Relaxed structures: Fe15Co

In Fe15Co, every Fe atom was replaced by Mn or W. Each began in the structure of Fe15Co, and the atoms and the lattice relaxed within its symmetry.

Fe15Co (Pm-3m), spin-polarized, relaxed in PBEsol (GPAW):
{"group": "Pm-3m", "cell": {"a": 5.604}, "sites": [["Co", "1a", 0, 0, 0], ["Fe", "1b", 0.5, 0.5, 0.5], ["Fe", "3c", 0, 0.5, 0.5], ["Fe", "3d", 0, 0, 0.5], ["Fe", "8g", 0.2499, 0.2499, 0.2499]]}
